Relaxed structures: SiGe

Films of SiGe with (110) faces were cut to different thicknesses. Hydrogen caps every broken bond. The in-plane lattice was held at the bulk's, and all atoms relaxed.

SiGe (F-43m), relaxed in r2SCAN (GPAW):
{"group": "F-43m", "cell": {"a": 5.558}, "sites": [["Ge", "4b", 0, 0, 0.5], ["Si", "4d", 0.25, 0.25, 0.75]]}

The (110) surface of SiGe (F-43m), 3.9 Å film, hydrogen-capped, relaxed in r2SCAN (GPAW):
8
Lattice="5.5575 0 0 0 3.9297 0 0 0 17.5127" pbc="T T F"
H 2.23 0 6.574
H 4.67 1.965 6.55
Si 1.369 0 7.794
Ge 0.015 1.965 7.807
Ge 2.794 0 9.706
Si 4.148 1.965 9.718
H 5.008 1.965 10.939
H 1.892 0 10.963

The (110) surface of SiGe (F-43m), 5.9 Å film, hydrogen-capped, relaxed in r2SCAN (GPAW):
10
Lattice="5.5575 0 0 0 3.9297 0 0 0 19.4779" pbc="T T F"
H 4.672 1.965 6.546
H 2.235 0 6.583
Si 1.371 0 7.802
Ge 0.012 1.965 7.807
Ge 2.776 0 9.739
Si 4.158 1.965 9.739
Si 1.371 0 11.676
Ge 0.012 1.965 11.671
H 2.235 0 12.895
H 4.672 1.965 12.932

The (110) surface of SiGe (F-43m), 7.9 Å film, hydrogen-capped, relaxed in r2SCAN (GPAW):
12
Lattice="5.5575 0 0 0 3.9297 0 0 0 21.4432" pbc="T T F"
H 4.673 1.965 6.548
H 2.234 0 6.581
Si 1.372 0 7.802
Ge 0.014 1.965 7.81
Ge 2.776 0 9.743
Si 4.162 1.965 9.745
Si 1.383 0 11.699
Ge 5.555 1.965 11.701
Ge 2.793 0 13.633
Si 4.151 1.965 13.641
H 1.894 0 14.895
H 5.013 1.965 14.862

The (110) surface of SiGe (F-43m), 9.8 Å film, hydrogen-capped, relaxed in r2SCAN (GPAW):
14
Lattice="5.5575 0 0 0 3.9297 0 0 0 23.4084" pbc="T T F"
H 4.674 1.965 6.547
H 2.235 0 6.583
Si 1.373 0 7.804
Ge 0.014 1.965 7.81
Ge 2.776 0 9.745
Si 4.162 1.965 9.745
Si 1.386 0 11.704
Ge 5.554 1.965 11.704
Ge 2.776 0 13.663
Si 4.162 1.965 13.663
Si 1.373 0 15.605
Ge 0.014 1.965 15.598
H 2.235 0 16.826
H 4.674 1.965 16.861
